Relaxed structures: InGaAl2O6

Biaxial strain was applied to InGaAl2O6 in the (0001) plane. Positive strain is tensile. The atoms and the rest of the lattice relaxed, so that the only stress is the imposed one.

InGaAl2O6 (R3), -1.2% biaxial strain in the (0001) plane, relaxed in PBE (Quantum ESPRESSO):
{"group": "R3", "cell": {"a": 4.992, "c": 13.832}, "sites": [["Al", "3a", 0, 0, 0.3462], ["Al", "3a", 0, 0, 0.6531], ["Ga", "3a", 0, 0, 0.8602], ["In", "3a", 0, 0, 0.1352], ["O", "9b", 0.0045, 0.3148, 0.2562], ["O", "9b", 0.0622, 0.7086, 0.4122]]}

InGaAl2O6 (R3), +1.2% biaxial strain in the (0001) plane, relaxed in PBE (Quantum ESPRESSO):
{"group": "R3", "cell": {"a": 5.114, "c": 13.62}, "sites": [["Al", "3a", 0, 0, 0.3478], ["Al", "3a", 0, 0, 0.6521], ["Ga", "3a", 0, 0, 0.1385], ["In", "3a", 0, 0, 0.8663], ["O", "9b", 0.0219, 0.6269, 0.9211], ["O", "9b", 0.0232, 0.3532, 0.4106]]}

InGaAl2O6 (R3), +2.4% biaxial strain in the (0001) plane, relaxed in PBE (Quantum ESPRESSO):
{"group": "R3", "cell": {"a": 5.174, "c": 13.521}, "sites": [["Al", "3a", 0, 0, 0.3481], ["Al", "3a", 0, 0, 0.6514], ["Ga", "3a", 0, 0, 0.1379], ["In", "3a", 0, 0, 0.867], ["O", "9b", 0.0226, 0.628, 0.9212], ["O", "9b", 0.0231, 0.3539, 0.4107]]}

InGaAl2O6 (R3), +2.4% biaxial strain in the (0001) plane, other dimensions held, relaxed in PBE (Quantum ESPRESSO):
{"group": "R3", "cell": {"a": 5.174, "c": 13.723}, "sites": [["Al", "3a", 0, 0, 0.3472], ["Al", "3a", 0, 0, 0.6517], ["Ga", "3a", 0, 0, 0.1374], ["In", "3a", 0, 0, 0.866], ["O", "9b", 0.0223, 0.6284, 0.9218], ["O", "9b", 0.0232, 0.3536, 0.4108]]}
